InGa3Se4 (P21/m)

The starting structure is that of GaSe (P6_3/mmc), with 1/4 of the Ga replaced by In in one ordered arrangement.

Structure relaxed by r2SCAN+D3(BJ) in our DFT code. Also run on that structure: the hybrid HSE06@PBE (GPAW). Relaxed separately: PBE+D3(BJ) (our DFT code).

Computing times, on virtual CPUs of a shared Intel Xeon (Granite Rapids) server
Method | k-points | One run
r2SCAN+D3(BJ) (our DFT code) | 4×7×2 | 61 s on 8 CPUs
r2SCAN+D3(BJ) (VASP) | 4×7×2 | not given
PBE+D3(BJ) (our DFT code) | 4×7×2 | 71 s on 4 CPUs
r2SCAN+D4 (our DFT code) | 4×7×2 | 2 min on 4 CPUs
HSE06@PBE (GPAW) | 2×4×1 | not given
One run is the wall time to compute the 16-atom cell from scratch, at fixed geometry with those k-points, plus any analysis of its bands, orbitals and charges, which differs between methods.

The crystal is monoclinic (P21/m). Its primitive cell in extended XYZ format, in Å:
16
Lattice="6.6236 0 -0.0046 0 3.813 0 -0.0115 0 16.3391" pbc="T T T"
Ga 3.839 0.953 10.854
Ga 2.773 2.86 5.48
Ga 6.034 0.953 2.838
Ga 0.564 2.86 11.036
Ga 0.578 2.86 13.497
Ga 6.048 0.953 5.298
Se 2.71 2.86 9.766
Se 3.964 0.953 1.553
Se 3.902 0.953 6.569
Se 2.648 2.86 14.782
Se 6.099 0.953 9.866
Se 0.466 2.86 1.703
Se 0.513 2.86 6.468
Se 6.146 0.953 14.632
In 2.798 2.86 2.897
In 3.814 0.953 13.437

At 0 K, PBE+D3(BJ) finds no imaginary vibration at the zone centre.

Band gap (eV): r2SCAN+D3(BJ) gives 1.22, HSE06@PBE gives 1.47, PBE+D3(BJ) gives 0.65
Formation energy (eV/atom): r2SCAN+D3(BJ) gives −0.661, PBE+D3(BJ) gives −0.525
Volume per atom (Å³): r2SCAN+D3(BJ) gives 25.79, PBE+D3(BJ) gives 25.72
Bulk modulus (GPa): PBE+D3(BJ) gives 29
Harmonic-mean electron mass (m_e): r2SCAN+D3(BJ) gives 0.143, PBE+D3(BJ) gives 0.100

In r2SCAN+D3(BJ) the gap is direct; the valence edge is mainly Se p.